Computed properties of CoCuAlAs (Pmn21)

CoCuAlAs was built from CoCuGaAs (Pmn21; itself made from PdGe by substitution) by replacing Ga by Al.

We optimised the atoms and lattice with plane-wave PBE in our DFT code, keeping the symmetry.

Computing times, on virtual CPUs of a shared Intel Xeon (Granite Rapids) server
Method | k-points | One run
PBE (our DFT code) | 10×6×6 | 77 s on 2 CPUs
r2SCAN (VASP) | 10×6×6 | not given
One run is the wall time to compute the 8-atom cell from scratch, at fixed geometry with those k-points, plus any analysis of its bands, orbitals and charges, which differs between methods.

The density of states is a broadened average over interpolated bands, and can be 20% or more from the value at the Fermi level itself. The properties listed below are for a state with no moment on Co. The k-mesh alone can make changes of about 3% in the density of states, so its trend here is hardly resolved.

Property | PBE
Formation energy (eV/atom) | −0.177
Volume per atom (Å³) | 13.96
Density of states within 0.4 eV of E_F (states/eV per atom) | 0.45

It has no band gap in PBE. The machine-learned potential SevenNet-l3i5 has no result, as it relaxes the crystal to another structure.

The crystal is orthorhombic, Pmn21 (No. 31), with a = 3.184 Å, b = 5.943 Å, c = 5.903 Å. Its sites are Co 2a (0, 0.721, 0.827); Cu 2a (0, 0.275, 0.681); Al 2a (0, 0.963, 0.420); As 2a (0, 0.399, 0.072).